Relaxed structures: LaCo2Ge2

Films of LaCo2Ge2 with (101) faces were cut to different thicknesses. Each has the bulk's composition, and bare surfaces. Indices refer to the conventional cell of the ordered crystal (I4/mmm). The in-plane lattice was held at the bulk's, and all atoms relaxed.

LaCo2Ge2 (I4/mmm), relaxed in revPBE (SIESTA):
{"group": "I4/mmm", "cell": {"a": 4.123, "c": 10.443}, "sites": [["Co", "4d", 0, 0.5, 0.25], ["Ge", "4e", 0, 0, 0.3663], ["La", "2a", 0, 0, 0]]}

The (101) surface of LaCo2Ge2 (I4/mmm), 3.8 Å film, relaxed in revPBE (SIESTA):
5
Lattice="5.9802 -0.0238 0 -1.4061 3.8762 0 0 0 15.7666" pbc="T T F"
Ge 4.612 1.673 6.343
Co 3.697 3.534 7.249
La 1.389 0.504 7.883
Co 3.655 1.326 8.518
Ge 2.74 3.187 9.423

The (101) surface of LaCo2Ge2 (I4/mmm), 11.4 Å film, relaxed in revPBE (SIESTA):
15
Lattice="5.9802 -0.0238 0 -1.4061 3.8762 0 0 0 23.3494" pbc="T T F"
Ge 4.405 1.598 6.351
Co 3.275 3.381 7.174
La 1.347 0.489 7.691
Co 4.319 1.567 8.836
Ge 2.569 3.125 9.351
Ge 0.137 2.243 10.226
Co 4.375 3.78 10.75
La 2.778 1.008 11.675
Co -0.226 2.111 12.6
Ge 4.012 3.648 13.124
Ge 1.581 2.766 13.998
Co 1.237 0.449 14.514
La 4.208 1.526 15.658
Co 0.875 2.51 16.176
Ge 1.151 0.417 16.999
